Relaxed structures: Mg3Pb3S4Se2

One point defect at a time was put into Mg3Pb3S4Se2: Mg vacancy (next to 2 S and 2 Se); Se-on-S antisite (3-fold site). The perfect cell has 36 atoms. Its lattice was held, and the atoms relaxed.

Mg3Pb3S4Se2 (C2), relaxed in r2SCAN (VASP):
{"group": "C2", "cell": {"a": 7.063, "b": 12.274, "c": 6.847, "beta": 106.53}, "sites": [["Mg", "2a", 0, 0.6881, 0], ["Mg", "2b", 0, 0.5305, 0.5], ["Mg", "2b", 0, 0.8217, 0.5], ["Pb", "2a", 0, 0.3298, 0], ["Pb", "2a", 0, 0.9966, 0], ["Pb", "2b", 0, 0.1729, 0.5], ["S", "4c", 0.2047, 0.6659, 0.7431], ["S", "4c", 0.2171, 0.8254, 0.2463], ["Se", "4c", 0.2397, 0.4889, 0.2804]]}

Mg3Pb3S4Se2 (C2), relaxed in PBEsol (VASP):
{"group": "C2", "cell": {"a": 6.995, "b": 12.004, "c": 6.829, "beta": 107.67}, "sites": [["Mg", "2a", 0, 0.681, 0], ["Mg", "2b", 0, 0.5122, 0.5], ["Mg", "2b", 0, 0.8234, 0.5], ["Pb", "2a", 0, 0.0018, 0], ["Pb", "2a", 0, 0.3246, 0], ["Pb", "2b", 0, 0.1732, 0.5], ["S", "4c", 0.2022, 0.6655, 0.7383], ["S", "4c", 0.2257, 0.8324, 0.2536], ["Se", "4c", 0.2367, 0.494, 0.2685]]}

A neutral Mg vacancy (next to 2 S and 2 Se) in Mg3Pb3S4Se2 (C2), 36-atom cell, relaxed in r2SCAN (VASP):
35
Lattice="1.3815 -6.137 6.6093 1.3815 6.137 6.6093 -9.2084 0 6.284" pbc="T T T"
S -3.183 -2.05 4.885
S 0.339 4.075 4.912
Se 0.152 0.16 5.029
Pb -9.192 -0.034 6.349
Mg -2.148 -3.75 6.501
Pb -2.148 -0.114 6.501
Mg 1.273 2.244 6.525
Pb -2.148 4.05 6.501
Se -4.449 0.16 7.973
S -7.725 2.148 7.967
S -1.114 -2.05 8.117
S -4.086 -4.069 8.16
S -0.723 1.936 8.198
Se -1.025 5.95 8.426
Pb -6.753 -3.986 9.643
Mg -6.753 3.949 9.643
Mg -3.229 -5.83 9.749
Pb 0.431 -4.008 9.841
Mg -3.084 -2.323 9.838
Pb -3.346 2.129 9.77
Mg 0.169 3.814 9.774
Mg 0.314 0.306 9.863
Se -5.418 6.026 11.135
Se -1.891 -0.187 11.185
S -5.78 2.148 11.319
S -2.192 -4.201 11.413
S -5.15 -2.24 11.395
S 1.171 2.068 11.451
Pb -7.631 -2.13 12.904
Pb -4.314 -0.034 12.937
Pb -4.493 4.007 12.991
Mg -4.188 -3.893 13.086
S -6.974 3.897 14.5
S -3.254 -2.061 14.699
Se -6.705 -0.111 14.76

A neutral Mg vacancy (next to 2 S and 2 Se) in Mg3Pb3S4Se2 (C2), 36-atom cell, relaxed in PBEsol (VASP):
35
Lattice="1.2962 -6.0018 6.5338 1.2962 6.0018 6.5338 -9.1944 0 6.328" pbc="T T T"
Pb 0.01 0.022 0.051
S -3.261 -2.003 4.823
S -3.609 1.869 4.795
Se 0.149 0.085 4.876
Mg -2.201 -3.818 6.465
Pb -2.201 -0.065 6.465
Mg 1.24 2.084 6.471
Pb -2.201 3.887 6.465
S -7.761 2.116 8.006
S -4.172 -3.973 8.147
S -1.14 -2.003 8.107
Se -4.55 0.085 8.055
S -0.793 1.869 8.135
Se -1.133 5.901 8.265
Pb -6.798 -3.839 9.629
Mg -6.798 3.912 9.629
Mg -3.357 -5.907 9.656
Pb 0.278 -3.926 9.736
Mg -3.217 -2.185 9.749
Pb -3.383 2.076 9.728
Mg 0.112 3.817 9.715
Mg 0.252 0.095 9.808
Se -1.972 -0.1 11.2
S 1.512 -1.921 11.314
S 1.067 2.029 11.317
S -5.835 2.116 11.252
S -5.234 -2.177 11.389
Pb -7.743 -2.078 12.835
Pb -4.411 0.022 12.879
Mg -4.345 -3.918 12.993
Pb -4.557 3.924 12.957
S -7.066 3.825 14.403
Se -6.793 -0.022 14.618
S -3.321 -1.921 14.684
Se -4.21 -0.022 17.708
